Relaxed structures: Fe3Al

Films of Fe3Al with (100) faces were cut to different thicknesses. Each has the bulk's composition, and bare surfaces. Indices refer to the conventional cell of the ordered crystal (I4/mmm). On the cubic axes of the simpler crystal in which Al and Fe aren't told apart, (100) is of the type {110}. The in-plane lattice was held at the bulk's, and all atoms relaxed.

The (100) surface of Fe3Al (I4/mmm), 4.0 Å film, spin-polarized, relaxed in PBEsol:
16
Lattice="11.3936 0 0 0 3.9886 0 0 0 14.9934" pbc="T T F"
Fe 0 0 6.223
Al 1.644 1.994 6.215
Al 9.749 1.994 6.215
Fe 3.146 0 6.427
Fe 8.248 0 6.427
Fe 5.697 0 6.856
Fe 4.309 1.994 6.98
Fe 7.085 1.994 6.98
Fe 1.388 0 8.014
Fe 10.006 0 8.014
Fe 0 1.994 8.138
Fe 2.551 1.994 8.566
Fe 8.842 1.994 8.566
Al 4.053 0 8.778
Al 7.341 0 8.778
Fe 5.697 1.994 8.771

The (100) surface of Fe3Al (I4/mmm), 6.0 Å film, spin-polarized, relaxed in PBEsol:
24
Lattice="11.3936 0 0 0 3.9886 0 0 0 16.9867" pbc="T T F"
Fe 2.898 0 6.444
Fe 8.495 0 6.444
Al 1.462 1.994 6.39
Al 9.932 1.994 6.39
Fe 5.697 0 6.473
Fe 0 0 6.637
Fe 4.246 1.994 6.608
Fe 7.148 1.994 6.608
Fe 1.463 0 8.493
Al 4.238 0 8.493
Al 7.156 0 8.493
Fe 9.93 0 8.493
Fe 0 1.994 8.493
Fe 2.827 1.994 8.493
Fe 5.697 1.994 8.493
Fe 8.566 1.994 8.493
Fe 0 0 10.35
Fe 4.246 1.994 10.379
Fe 7.148 1.994 10.379
Fe 2.898 0 10.543
Fe 5.697 0 10.514
Fe 8.495 0 10.543
Al 1.462 1.994 10.597
Al 9.932 1.994 10.597

The (100) surface of Fe3Al (I4/mmm), 8.0 Å film, spin-polarized, relaxed in PBEsol:
32
Lattice="11.3936 0 0 0 3.9886 0 0 0 18.9801" pbc="T T F"
Al 1.513 1.994 6.325
Al 9.881 1.994 6.325
Fe 2.952 0 6.479
Fe 5.697 0 6.512
Fe 8.441 0 6.479
Fe 0 0 6.596
Fe 4.299 1.994 6.641
Fe 7.095 1.994 6.641
Fe 0 1.994 8.34
Fe 1.463 0 8.46
Fe 9.93 0 8.46
Fe 2.852 1.994 8.464
Fe 8.542 1.994 8.464
Al 4.272 0 8.569
Al 7.121 0 8.569
Fe 5.697 1.994 8.555
Fe 0 0 10.425
Al 1.424 1.994 10.411
Al 9.969 1.994 10.411
Fe 2.845 0 10.516
Fe 8.549 0 10.516
Fe 4.233 1.994 10.52
Fe 7.16 1.994 10.52
Fe 5.697 0 10.64
Fe 1.398 0 12.339
Fe 9.995 0 12.339
Fe 5.697 1.994 12.384
Fe 0 1.994 12.468
Fe 2.744 1.994 12.501
Fe 8.649 1.994 12.501
Al 4.184 0 12.655
Al 7.21 0 12.655

The (100) surface of Fe3Al (I4/mmm), 10.0 Å film, spin-polarized, relaxed in PBEsol:
40
Lattice="11.3936 0 0 0 3.9886 0 0 0 20.9735" pbc="T T F"
Al 1.478 1.994 6.334
Al 9.916 1.994 6.334
Fe 2.906 0 6.466
Fe 5.697 0 6.469
Fe 8.488 0 6.466
Fe 0 0 6.614
Fe 4.256 1.994 6.625
Fe 7.138 1.994 6.625
Fe 0 1.994 8.391
Fe 1.439 0 8.488
Al 4.247 0 8.516
Al 7.147 0 8.516
Fe 9.954 0 8.488
Fe 2.822 1.994 8.478
Fe 5.697 1.994 8.509
Fe 8.572 1.994 8.478
Fe 0 0 10.487
Fe 2.83 0 10.487
Fe 5.697 0 10.487
Fe 8.564 0 10.487
Al 1.417 1.994 10.487
Fe 4.251 1.994 10.487
Fe 7.143 1.994 10.487
Al 9.977 1.994 10.487
Fe 1.439 0 12.486
Al 4.247 0 12.458
Al 7.147 0 12.458
Fe 9.954 0 12.486
Fe 2.822 1.994 12.496
Fe 5.697 1.994 12.464
Fe 8.572 1.994 12.496
Fe 0 1.994 12.582
Fe 4.256 1.994 14.348
Fe 7.138 1.994 14.348
Fe 0 0 14.359
Fe 2.906 0 14.507
Fe 5.697 0 14.505
Fe 8.488 0 14.507
Al 1.478 1.994 14.64
Al 9.916 1.994 14.64
